Magnetic moments of EuErLuO4 (Pnma)

The starting structure is that of EuLu2O4 (Pnma), with the Lu on one of its sites replaced by Er. With the Lu_3 pseudopotential, Lu's bonds to O and F come out up to about 1% shorter than in all-electron runs with the same functional, and volumes up to 4% smaller.

VASP relaxed the atoms and the lattice in PBE+U, with PBE PAW potentials (O, Eu, Er_3, Lu_3), a 520 eV cutoff, Gaussian smearing of 0.05 eV, U = 6 eV on Eu f and 2×7×2 k-points along the computed cell's own vectors. The spins are collinear and spin–orbit coupling is left out, so no moment has an orbital part. An atom's moment is the part within a sphere round it, so the atoms' moments needn't add up to the cell's. In a test, a search of spin orders like the one below ended with antiparallel spins for three in four known antiferromagnets, and with parallel ones for seven in eight ferromagnets.

Computing times, on virtual CPUs of a shared Intel Xeon server
Method | k-points | Work | Runs | Total CPU time
PBE+U (VASP) | 2×7×2 | 1 cell of 28 atoms, relaxed | 4 | 16 h
A total includes any relaxation, mostly from another method's geometry, and further runs for band edges, spin states, other properties or references, whose cells and meshes can differ.

The 4f electrons of Er are frozen in the core, as in Er³⁺, so no computed moment includes theirs. By Hund's rules the free ion has 9 μB, from spin and orbit together, and a crystal's field can lower that. The PBE+U formation energy is against the pure elements, each relaxed by the same method. It includes the fitted corrections of Wang et al. (2021) that the Materials Project uses: −0.687 eV for each O. In a test on known compounds, such values lay typically 0.05 eV per atom from measured enthalpies, and over 0.18 in one case of ten. It doesn't show whether the crystal is stable against other compounds.

Net spin moment of the 28-atom cell, without the 4f electrons of Er: PBE+U gives 28.00 μB
Formation energy: PBE+U gives −3.798 eV/atom
Volume: PBE+U gives 14.29 Å³ per atom

In PBE+U the state given has parallel spins, and a gap at the computed k-points. Its spins started with sizes of 7 μB on Eu. The crystal was first relaxed from a start with parallel spins, and two other patterns of signs were then tried at that geometry. The first state is the one given. The nearest other had antiparallel spins that cancel, and lay within 1 meV per atom of Eu of it, above or below. So small a difference leaves the true order open. The relaxation kept the symmetry of the atoms and their starting spins. Any distortions of under 0.02 Å were then averaged out.

The crystal is orthorhombic (Pnma). Its 28-atom cell in fractional coordinates:
a, b, c = 10.069, 3.363, 11.821 Å; α, β, γ = 90°, 90°, 90°
O 0.9239 0.75 0.9252
O 0.5761 0.25 0.4252
O 0.4239 0.75 0.5748
O 0.0761 0.25 0.0748
O 0.0214 0.75 0.2812
O 0.4786 0.25 0.7812
O 0.5214 0.75 0.2188
O 0.9786 0.25 0.7188
O 0.6219 0.75 0.9776
O 0.8781 0.25 0.4776
O 0.1219 0.75 0.5224
O 0.3781 0.25 0.0224
O 0.7049 0.75 0.6679
O 0.7951 0.25 0.1679
O 0.2049 0.75 0.8321
O 0.2951 0.25 0.3321
Eu 0.2547 0.75 0.1499
Eu 0.2453 0.25 0.6499
Eu 0.7547 0.75 0.3501
Eu 0.7453 0.25 0.8501
Er 0.9192 0.75 0.6099
Er 0.5808 0.25 0.1099
Er 0.4192 0.75 0.8901
Er 0.0808 0.25 0.3901
Lu 0.9295 0.75 0.1122
Lu 0.5705 0.25 0.6122
Lu 0.4295 0.75 0.3878
Lu 0.0705 0.25 0.8878

Spin moments in μB, without the 4f electrons of Er, in the same order of atoms:
PBE+U: −0.02 −0.02 −0.02 −0.02 −0.01 −0.01 −0.01 −0.01 −0.02 −0.02 −0.02 −0.02 −0.02 −0.02 −0.02 −0.02 6.73 6.73 6.73 6.73 0.01 0.01 0.01 0.01 0.01 0.01 0.01 0.01